TiMo2ReS8 (Imm2)

The starting structure is that of MoS2 (P6_3/mmc), with 1/4 of the Mo replaced by Re and 1/4 of the Mo replaced by Ti in one ordered arrangement.

VASP relaxed the cell in PBE+D3(BJ), with PBE PAW potentials (S, Ti_sv, Mo_sv, Re), a 450 eV cutoff, Gaussian smearing of 0.1 eV.

Computing times, on virtual CPUs of a shared server
Method | k-points | One run
PBE+D3(BJ) (VASP) | 11×11×11 | 3 min on 12 CPUs
rSCAN (VASP) | 11×11×11 | 7.2 min on 16 CPUs
One run is the wall time to compute the 12-atom cell from scratch, at fixed geometry with those k-points, plus any analysis of its bands, orbitals and charges, which differs between methods.

The density of states is a broadened average over interpolated bands, and can be 20% or more from the value at the Fermi level itself. The formation energy's elemental references include the S8 molecule. The k-mesh alone can make changes of about 3% in the density of states, so its trend here is hardly resolved.

The crystal is orthorhombic (Imm2). Its primitive cell in POSCAR format:
TiMo2ReS8
1.0
3.1558 0 0
0 5.5076 0
-1.5779 2.7538 11.9201
S Ti Mo Re
8 1 2 1
Direct
0.9349 0.7303 0.8698
0.8153 0.5177 0.6307
0.0651 0.6001 0.1302
0.6847 0.6481 0.3695
0.4364 0.2348 0.8728
0.3153 0.0176 0.6305
0.5636 0.1075 0.1272
0.1847 0.1484 0.3693
0.5 0.8258 0
0.75 0.9158 0.5
0.25 0.4159 0.5
0 0.3381 0

Property | PBE+D3(BJ)
Formation energy (eV/atom) | −1.007
Volume per atom (Å³) | 17.27
Density of states within 0.4 eV of E_F (states/eV per atom) | 0.19

It has no band gap in PBE+D3(BJ), and the states at the Fermi level are mainly Ti d, Re d and S p.